Relaxed structures from a DFT study of B on Zr's site in HfZrO4 (Cmmm)

They can include metastable forms and reference structures, such as a clean host or a free molecule. Learned potentials proposed many of the starting structures, and made any amorphous part.

A periodic cell (BHf12O48Zr11, net moment 1 μB), relaxed in HSE06:
72
Lattice="6.855 -6.8707 0 -6.855 -6.8707 0 0 0 -9.7154" pbc="T T T"
O 1.333 -10.319 -9.66
O 2.168 -6.91 -9.672
Hf -3.436 -3.495 -9.695
O -1.339 -3.506 -9.707
O 1.328 -3.483 -9.673
Hf -3.417 -10.296 -9.644
Hf -6.743 -6.859 -9.625
O -4.577 -6.714 -9.191
O -0.116 -12.399 -8.07
Zr -0.047 -10.303 -8.073
O -3.4 -9.139 -8.066
O 3.47 -9.044 -8.085
O 0.004 -8.202 -8.081
Zr 3.573 -6.906 -8.128
O 0.023 -5.56 -8.07
O 3.453 -4.862 -8.081
Zr -0.008 -3.443 -8.074
O -0.016 -1.34 -8.056
O -3.591 -4.86 -7.97
B -3.97 -6.287 -7.831
O -2.633 -6.797 -7.26
O -4.833 -6.603 -6.659
Hf 0.209 -6.886 -6.508
O 2.149 -6.92 -6.466
O -1.354 -3.44 -6.465
Hf 3.416 -3.438 -6.506
Hf -0.008 -13.729 -6.437
O -1.34 -10.354 -6.441
O 1.31 -10.27 -6.442
Hf 3.401 -10.284 -6.421
O 4.777 -6.911 -6.434
O 1.313 -3.492 -6.444
O -3.415 -8.943 -4.892
O -0.098 -8.19 -4.911
O -0.073 -5.575 -4.906
O -0.022 -12.426 -4.799
Zr -0.03 -10.319 -4.839
O 3.432 -8.995 -4.811
Zr -3.528 -6.873 -4.787
Zr 3.481 -6.858 -4.798
O -3.37 -4.796 -4.85
O 3.445 -4.79 -4.796
Zr -0.024 -3.451 -4.845
O 0.058 -1.336 -4.847
O 1.342 -10.319 -3.256
O -4.768 -6.874 -3.284
O 2.092 -6.91 -3.26
O 1.333 -3.443 -3.256
O -1.333 -10.288 -3.189
O -2.143 -6.88 -3.246
Hf -0.068 -6.891 -3.244
O 4.79 -6.934 -3.185
Hf -3.425 -3.459 -3.199
O -1.328 -3.432 -3.189
Hf 3.426 -3.435 -3.209
Hf 0.013 -0.027 -3.178
O 0.119 -5.544 -1.659
O 0.13 -12.44 -1.571
Zr 0.046 -10.302 -1.597
O -3.518 -8.979 -1.575
O 3.417 -9.029 -1.566
O 0.105 -8.22 -1.643
Zr 3.389 -6.873 -1.61
O -3.505 -4.8 -1.597
O 3.429 -4.794 -1.641
Zr 0.049 -3.466 -1.593
O 0.169 -1.326 -1.535
Zr -3.43 -6.895 -1.383
O -1.903 -6.85 -0.308
O -1.317 -10.311 -0.024
Hf 0.033 -6.874 0
O 4.842 -6.907 -0.029

A periodic cell (BHf12O48Zr11, charge +3), relaxed in DD-RSH-CAM:
72
Lattice="6.855 -6.8707 0 -6.855 -6.8707 0 0 0 -9.7154" pbc="T T T"
O -1.359 -3.445 -9.71
O -2.195 -7.106 -9.39
O -0.082 -12.416 -8.166
Zr 0.021 -10.313 -8.112
O 3.402 -9.024 -8.111
O -3.253 -8.848 -8.13
O 0.077 -8.219 -8.134
B -2.572 -7.636 -8.137
Zr 3.262 -6.867 -8.101
O 0.028 -5.548 -8.115
O 3.377 -4.738 -8.124
Zr 0.008 -3.436 -8.112
O 0.048 -1.286 -8.147
O -3.682 -4.863 -7.969
O -4.242 -6.138 -7.931
O -2.133 -7.149 -6.879
O -4.748 -6.413 -6.672
O -1.338 -10.328 -6.504
O 1.311 -10.278 -6.457
Hf 0.005 -6.894 -6.522
O 2.083 -6.894 -6.452
O 4.713 -6.872 -6.538
Hf 6.748 -6.833 -6.532
O -1.35 -3.402 -6.513
O 1.337 -3.406 -6.502
Hf 3.433 -3.447 -6.486
Hf 3.4 -10.23 -6.414
Zr -3.39 -6.868 -5.006
O -0.005 -12.432 -4.872
Zr -0.027 -10.306 -4.872
O -3.459 -8.931 -4.915
O -0.053 -8.187 -4.881
Zr 3.492 -6.851 -4.859
O -0.093 -5.553 -4.926
O -3.351 -4.786 -4.879
O 3.437 -4.743 -4.881
Zr -0.02 -3.426 -4.89
O 0.074 -1.292 -4.919
O 3.413 -8.979 -4.816
O -2.078 -6.879 -3.368
O 1.324 -10.333 -3.251
Hf -6.786 -6.872 -3.256
O -4.631 -6.87 -3.301
Hf 0.054 -6.863 -3.291
O 2.102 -6.841 -3.282
O 1.308 -3.462 -3.257
Hf 3.401 -3.42 -3.27
O -1.362 -10.303 -3.245
O 4.781 -6.884 -3.233
Hf -3.441 -3.482 -3.241
O -1.341 -3.405 -3.246
Zr -3.21 -6.903 -1.795
O -0.088 -8.176 -1.655
Zr 3.376 -6.868 -1.682
O 0.067 -12.448 -1.599
Zr -0.018 -10.306 -1.637
O 3.4 -9.015 -1.618
O -3.466 -8.928 -1.624
O -0.145 -5.568 -1.626
O -3.424 -4.862 -1.567
O 3.419 -4.751 -1.646
Zr -0.014 -3.434 -1.628
O 0.062 -1.308 -1.596
O 2.046 -6.875 -0.055
O -1.339 -10.317 -0.022
O 1.325 -10.318 -0.035
Hf 3.396 -10.28 -0.042
Hf -0.023 -6.877 -0.002
O 4.643 -6.89 -0.011
Hf 6.572 -6.871 -0.015
Hf 3.431 -3.456 -0.046
O 1.336 -3.419 -0.018

A periodic cell (BHf12O48Zr11, charge +2, net moment 1 μB), relaxed in DD-RSH-CAM:
72
Lattice="6.855 -6.8707 0 -6.855 -6.8707 0 0 0 -9.7154" pbc="T T T"
Hf -0.002 -13.721 -9.674
O -1.33 -10.267 -9.709
O 1.335 -10.292 -9.66
Hf 0.02 -6.854 -9.69
O -1.325 -3.481 -9.697
O 2.169 -6.879 -9.644
O 1.362 -3.439 -9.643
O -4.717 -6.607 -9.273
O -0.09 -12.381 -8.075
Zr -0.031 -10.282 -8.064
O 3.487 -9.027 -8.067
Zr 3.57 -6.912 -8.113
O -3.616 -4.88 -8.057
O 3.462 -4.77 -8.069
Zr -0.01 -3.429 -8.066
O -0.028 -1.317 -8.062
O 0.014 -8.175 -8.04
B -4.331 -6.064 -8.042
O -0.002 -5.555 -8.033
O -3.287 -9.002 -7.945
O -2.768 -7.869 -7.573
O -4.723 -6.567 -6.795
Hf 0.004 -13.713 -6.463
Hf 0.301 -6.864 -6.474
O 2.225 -6.863 -6.453
O -1.343 -3.452 -6.456
O 1.351 -3.483 -6.453
O -1.34 -10.347 -6.426
O 1.327 -10.279 -6.447
Hf 3.415 -10.313 -6.425
O 4.805 -6.857 -6.431
Hf 3.435 -3.617 -6.353
O -3.445 -8.97 -4.875
O -0.048 -8.169 -4.898
O -0.041 -5.561 -4.888
O -3.378 -4.827 -4.858
O 0.095 -1.308 -4.867
O 0.031 -12.42 -4.812
Zr -0.004 -10.301 -4.829
O 3.448 -9.017 -4.834
Zr 3.529 -6.926 -4.777
Zr 0 -3.435 -4.837
Zr -3.562 -6.893 -4.69
O 3.469 -4.802 -4.735
O 2.109 -6.904 -3.264
O -1.323 -10.257 -3.192
O 1.351 -10.312 -3.239
Hf -3.416 -10.241 -3.187
O -4.768 -6.876 -3.224
O -2.163 -6.89 -3.23
Hf -0.037 -6.875 -3.224
O 4.777 -6.936 -3.164
Hf 6.845 -6.872 -3.187
Hf -3.411 -3.483 -3.206
O -1.309 -3.424 -3.196
O 1.344 -3.426 -3.237
O 0.064 -12.417 -1.589
Zr 0.047 -10.279 -1.592
O 3.412 -9.01 -1.592
O 0.108 -8.193 -1.626
Zr 3.34 -6.905 -1.599
O 0.122 -5.532 -1.638
O -3.472 -4.778 -1.59
O 3.431 -4.765 -1.607
Zr 0.047 -3.449 -1.587
O -3.501 -8.971 -1.536
O 0.131 -1.311 -1.548
Zr -3.399 -6.862 -1.396
O -1.924 -6.84 -0.262
O 4.789 -6.879 -0.028
Hf 3.45 -3.53 -0.029
Hf -3.426 -3.436 -0.002

A periodic cell (BHf12O48Zr11, charge +1), relaxed in DD-RSH-CAM:
72
Lattice="6.855 -6.8707 0 -6.855 -6.8707 0 0 0 -9.7154" pbc="T T T"
Hf -3.4 -10.298 -9.708
O 1.343 -10.338 -9.65
Hf 0.017 -6.863 -9.695
Hf -3.421 -3.528 -9.686
O -1.321 -3.51 -9.7
Hf -6.797 -6.854 -9.647
O 2.169 -6.871 -9.64
O 1.356 -3.419 -9.644
O -4.682 -6.733 -9.271
O -0.123 -12.389 -8.072
Zr -0.023 -10.297 -8.063
O 3.481 -9.068 -8.071
O 0.043 -8.187 -8.057
Zr 3.579 -6.909 -8.116
O 3.473 -4.71 -8.071
Zr -0.009 -3.43 -8.061
O -0.052 -1.324 -8.05
O -3.363 -8.827 -7.961
O 0.005 -5.56 -8.04
O -3.504 -5.034 -7.986
B -4.024 -6.445 -7.948
O -2.9 -7.469 -7.705
O -4.797 -6.62 -6.662
Hf 0.278 -6.878 -6.485
O 2.201 -6.874 -6.466
Hf 0.006 -13.71 -6.449
O -1.331 -10.304 -6.431
O 1.328 -10.307 -6.446
O 4.779 -6.865 -6.435
Hf -3.439 -3.52 -6.444
O -1.338 -3.463 -6.449
O 1.339 -3.456 -6.449
Hf 3.438 -3.468 -6.409
O -3.433 -8.94 -4.854
O -0.04 -8.176 -4.897
O -0.037 -5.563 -4.896
O -0.004 -12.415 -4.797
Zr -0.004 -10.305 -4.827
O 3.445 -9.018 -4.849
Zr 3.498 -6.907 -4.79
O -3.382 -4.821 -4.829
O 3.461 -4.76 -4.805
Zr -0.003 -3.436 -4.835
O 0.061 -1.312 -4.844
Zr -3.626 -6.881 -4.729
O -2.164 -6.882 -3.272
O 2.112 -6.891 -3.256
Hf -3.415 -10.286 -3.195
O -1.319 -10.275 -3.186
O 1.352 -10.305 -3.242
O -4.795 -6.871 -3.227
Hf -0.082 -6.871 -3.232
O 4.76 -6.915 -3.169
Hf 6.822 -6.877 -3.172
Hf -3.409 -3.445 -3.201
O -1.31 -3.425 -3.188
O 1.348 -3.434 -3.241
O 0.077 -12.42 -1.573
Zr 0.062 -10.282 -1.59
O -3.501 -8.964 -1.574
O 0.128 -8.201 -1.635
Zr 3.346 -6.9 -1.59
O 0.142 -5.53 -1.647
O -3.494 -4.784 -1.606
O 3.434 -4.741 -1.569
Zr 0.06 -3.453 -1.585
O 3.417 -9.026 -1.547
O 0.115 -1.315 -1.546
Zr -3.432 -6.87 -1.412
O -1.895 -6.825 -0.372
O -1.317 -10.242 0
O 4.798 -6.884 -0.013

A periodic cell (BHf12O48Zr11, net moment 1 μB), relaxed in DD-RSH-CAM:
72
Lattice="6.855 -6.8707 0 -6.855 -6.8707 0 0 0 -9.7154" pbc="T T T"
O 1.325 -10.314 -9.667
O 2.176 -6.911 -9.674
Hf -3.442 -3.49 -9.693
O -1.338 -3.508 -9.701
O 1.319 -3.483 -9.677
Hf 3.435 -3.443 -9.651
Hf -6.749 -6.856 -9.625
O -4.579 -6.699 -9.195
O -0.112 -12.398 -8.07
Zr -0.044 -10.302 -8.074
O -3.414 -9.172 -8.069
O 3.471 -9.047 -8.081
O 0.017 -8.199 -8.078
Zr 3.58 -6.909 -8.129
O 0.033 -5.563 -8.069
O 3.453 -4.87 -8.078
Zr -0.01 -3.443 -8.074
O -0.017 -1.337 -8.057
O -3.622 -4.841 -7.977
B -3.991 -6.265 -7.841
O -2.654 -6.783 -7.29
O -4.833 -6.592 -6.665
Hf 0.227 -6.885 -6.506
O 2.164 -6.92 -6.468
O -1.351 -3.451 -6.462
Hf 3.414 -3.45 -6.498
Hf -0.006 -13.726 -6.44
O -1.335 -10.346 -6.441
O 1.303 -10.267 -6.439
Hf 3.397 -10.287 -6.422
O 4.778 -6.907 -6.434
O 1.306 -3.492 -6.445
O -3.426 -8.945 -4.893
O -0.076 -8.185 -4.905
O -0.052 -5.578 -4.9
O -0.018 -12.427 -4.799
Zr -0.028 -10.318 -4.836
O 3.434 -9.001 -4.808
Zr -3.538 -6.874 -4.776
Zr 3.485 -6.861 -4.799
O -3.386 -4.796 -4.85
O 3.445 -4.793 -4.787
Zr -0.019 -3.451 -4.845
O 0.061 -1.332 -4.848
O -4.764 -6.876 -3.275
O -2.146 -6.88 -3.252
O 2.105 -6.913 -3.257
O -1.331 -10.282 -3.193
O 1.337 -10.324 -3.249
Hf -0.062 -6.889 -3.236
O 4.787 -6.936 -3.187
Hf -3.427 -3.462 -3.196
O -1.325 -3.44 -3.195
O 1.328 -3.435 -3.249
Hf 3.424 -3.434 -3.208
Hf 0.012 -0.025 -3.178
O 0.123 -5.544 -1.657
O 3.43 -4.799 -1.651
O 0.116 -12.442 -1.571
Zr 0.038 -10.301 -1.597
O -3.509 -8.983 -1.569
O 3.42 -9.032 -1.57
O 0.107 -8.22 -1.643
Zr 3.39 -6.875 -1.605
O -3.496 -4.8 -1.59
Zr 0.041 -3.467 -1.593
O 0.154 -1.323 -1.536
Zr -3.416 -6.896 -1.381
O -1.891 -6.853 -0.321
O -1.315 -10.31 -0.018
Hf 0.045 -6.874 -0.001
O 4.841 -6.905 -0.028

A periodic cell (BHf12O48Zr11, charge -1), relaxed in DD-RSH-CAM:
72
Lattice="6.855 -6.8707 0 -6.855 -6.8707 0 0 0 -9.7154" pbc="T T T"
Hf -3.415 -10.292 -9.667
O -1.304 -10.335 -9.708
Hf 0.04 -6.859 -9.7
O -1.31 -3.433 -9.7
O -2.102 -6.61 -9.336
O -0.028 -12.417 -8.096
Zr 0.011 -10.318 -8.096
O -3.432 -9.154 -8.096
O 3.402 -9.06 -8.095
O 0.043 -8.204 -8.096
Zr 3.45 -6.897 -8.095
B -2.493 -6.085 -8.096
O 0.102 -5.514 -8.096
O -3.194 -4.883 -8.096
O 3.423 -4.853 -8.096
Zr 0.058 -3.402 -8.096
O -0.003 -1.325 -8.096
O -2.1 -6.61 -6.858
O 1.357 -10.36 -6.476
Hf -3.415 -10.291 -6.524
O -1.303 -10.334 -6.483
Hf -6.842 -6.868 -6.474
Hf 0.039 -6.859 -6.491
O 2.081 -6.898 -6.47
O 4.715 -6.908 -6.47
O -1.31 -3.433 -6.491
Hf -3.399 -3.44 -6.44
O 1.332 -3.44 -6.446
O -4.907 -6.843 -6.191
Zr -0.012 -10.33 -4.86
O -3.362 -8.977 -4.886
O 3.433 -9.009 -4.869
O -0.084 -8.194 -4.905
Zr -3.477 -6.877 -4.929
O -0.029 -5.556 -4.862
O -3.386 -4.767 -4.851
Zr -0.007 -3.43 -4.856
O -0.098 -12.402 -4.823
Zr 3.419 -6.85 -4.842
O 3.425 -4.783 -4.815
O -0.076 -1.35 -4.836
Hf -3.415 -10.292 -3.237
O -1.32 -10.282 -3.238
O 1.333 -10.306 -3.238
O -4.752 -6.876 -3.238
O -2.101 -6.87 -3.237
Hf -0.084 -6.886 -3.237
O 2.064 -6.923 -3.237
O 4.729 -6.908 -3.238
Hf -3.418 -3.454 -3.237
O -1.331 -3.46 -3.238
O 1.336 -3.407 -3.238
Hf -0.001 -0.018 -3.238
O -0.098 -12.402 -1.653
O 3.424 -4.784 -1.66
Zr -0.012 -10.329 -1.615
O -3.362 -8.977 -1.589
O 3.433 -9.009 -1.607
O -0.084 -8.194 -1.57
Zr 3.42 -6.85 -1.633
O -0.028 -5.556 -1.614
O -3.387 -4.767 -1.624
Zr -0.006 -3.43 -1.619
O -0.076 -1.35 -1.64
Zr -3.473 -6.877 -1.541
O -4.907 -6.844 -0.285
O 1.357 -10.359 0
Hf -6.843 -6.867 -0.002
O 2.081 -6.898 -0.006
O 4.715 -6.909 -0.006
Hf -3.399 -3.44 -0.036
O 1.332 -3.44 -0.03

A periodic cell (BHf12O48Zr11, net moment 1 μB), relaxed in DD-RSH-CAM:
72
Lattice="6.855 -6.8707 0 -6.855 -6.8707 0 0 0 -9.7154" pbc="T T T"
O -1.34 -10.304 -9.684
Hf 0.04 -6.854 -9.7
O -1.308 -3.432 -9.709
O -2.102 -6.617 -9.334
O -0.031 -12.407 -8.096
Zr 0.025 -10.313 -8.096
O 3.403 -9.066 -8.095
O -3.432 -9.025 -8.096
O 0.049 -8.2 -8.096
Zr 3.451 -6.927 -8.095
B -2.49 -6.091 -8.096
O 0.103 -5.505 -8.096
O -3.188 -4.886 -8.096
O 3.421 -4.826 -8.095
Zr 0.03 -3.401 -8.095
O -0.011 -1.321 -8.095
O -2.101 -6.618 -6.859
O 1.35 -10.357 -6.471
O -1.34 -10.304 -6.507
Hf -6.84 -6.862 -6.475
Hf 0.039 -6.854 -6.492
O 2.087 -6.89 -6.471
O 4.709 -6.898 -6.468
O -1.308 -3.432 -6.482
O 1.365 -3.408 -6.475
Hf 3.44 -3.56 -6.43
Hf -3.401 -3.465 -6.444
O -4.904 -6.85 -6.196
Zr -0.012 -10.316 -4.856
O -3.367 -9.01 -4.898
O 3.433 -9.028 -4.868
O -0.084 -8.188 -4.905
Zr -3.478 -6.891 -4.938
O -0.015 -5.543 -4.865
O -3.387 -4.783 -4.852
Zr -0.002 -3.416 -4.853
O -0.105 -12.388 -4.829
Zr 3.418 -6.917 -4.836
O 3.421 -4.793 -4.812
O -0.08 -1.343 -4.834
Hf -3.415 -10.256 -3.237
O -1.327 -10.279 -3.237
O 1.325 -10.306 -3.238
O -4.748 -6.89 -3.238
O -2.105 -6.884 -3.237
Hf -0.088 -6.873 -3.238
O 2.067 -6.938 -3.238
O 4.726 -6.915 -3.238
Hf -3.416 -3.488 -3.237
O -1.323 -3.459 -3.237
O 1.343 -3.403 -3.238
Hf 0.004 -0.005 -3.238
O 3.422 -4.794 -1.663
O -0.104 -12.388 -1.646
Zr -0.012 -10.317 -1.618
O -3.367 -9.01 -1.577
O 3.433 -9.028 -1.608
O -0.083 -8.188 -1.571
Zr 3.419 -6.917 -1.639
O -0.014 -5.543 -1.611
O -3.388 -4.783 -1.622
Zr -0.002 -3.415 -1.622
O -0.079 -1.343 -1.641
Zr -3.476 -6.89 -1.536
O -4.904 -6.852 -0.28
O 1.35 -10.356 -0.003
Hf -6.839 -6.862 -0.001
O 2.087 -6.89 -0.005
O 4.709 -6.899 -0.007
Hf 3.439 -3.56 -0.046
Hf -3.401 -3.464 -0.032
O 1.365 -3.408 0
